Relaxed structures: PtPd3Si4

In PtPd3Si4, every Pt atom was replaced by Co or Ir. Each began in the structure of PtPd3Si4, and the atoms and the lattice relaxed within its symmetry.

PtPd3Si4 (P4mm), relaxed in r2SCAN (VASP):
{"group": "P4mm", "cell": {"a": 3.394, "c": 9.941}, "sites": [["Pd", "1a", 0, 0, 0.3332], ["Pd", "1b", 0.5, 0.5, 0.165], ["Pd", "1b", 0.5, 0.5, 0.6657], ["Pt", "1a", 0, 0, 0.8362], ["Si", "1a", 0, 0, 0.0801], ["Si", "1a", 0, 0, 0.5799], ["Si", "1b", 0.5, 0.5, 0.4208], ["Si", "1b", 0.5, 0.5, 0.919]]}

PtPd3Si4 (P4mm), relaxed in PBEsol (CP2K):
{"group": "P4mm", "cell": {"a": 3.373, "c": 9.998}, "sites": [["Pd", "1a", 0, 0, 0.3327], ["Pd", "1b", 0.5, 0.5, 0.1656], ["Pd", "1b", 0.5, 0.5, 0.6665], ["Pt", "1a", 0, 0, 0.8355], ["Si", "1a", 0, 0, 0.0802], ["Si", "1a", 0, 0, 0.5802], ["Si", "1b", 0.5, 0.5, 0.4204], ["Si", "1b", 0.5, 0.5, 0.9189]]}

CoPd3Si4 (P4mm), relaxed in PBEsol (CP2K):
{"group": "P4mm", "cell": {"a": 3.275, "c": 9.957}, "sites": [["Co", "1a", 0, 0, 0.8368], ["Pd", "1a", 0, 0, 0.3355], ["Pd", "1b", 0.5, 0.5, 0.1649], ["Pd", "1b", 0.5, 0.5, 0.6717], ["Si", "1a", 0, 0, 0.0636], ["Si", "1a", 0, 0, 0.5882], ["Si", "1b", 0.5, 0.5, 0.4241], ["Si", "1b", 0.5, 0.5, 0.9151]]}

IrPd3Si4 (P4mm), relaxed in r2SCAN (VASP):
{"group": "P4mm", "cell": {"a": 3.353, "c": 10.012}, "sites": [["Ir", "1a", 0, 0, 0.8381], ["Pd", "1a", 0, 0, 0.3347], ["Pd", "1b", 0.5, 0.5, 0.1667], ["Pd", "1b", 0.5, 0.5, 0.6617], ["Si", "1a", 0, 0, 0.0756], ["Si", "1a", 0, 0, 0.5832], ["Si", "1b", 0.5, 0.5, 0.4212], ["Si", "1b", 0.5, 0.5, 0.9188]]}

IrPd3Si4 (P4mm), relaxed in PBEsol (CP2K):
{"group": "P4mm", "cell": {"a": 3.338, "c": 10.04}, "sites": [["Ir", "1a", 0, 0, 0.8374], ["Pd", "1a", 0, 0, 0.3339], ["Pd", "1b", 0.5, 0.5, 0.1674], ["Pd", "1b", 0.5, 0.5, 0.6627], ["Si", "1a", 0, 0, 0.0758], ["Si", "1a", 0, 0, 0.5832], ["Si", "1b", 0.5, 0.5, 0.421], ["Si", "1b", 0.5, 0.5, 0.9186]]}
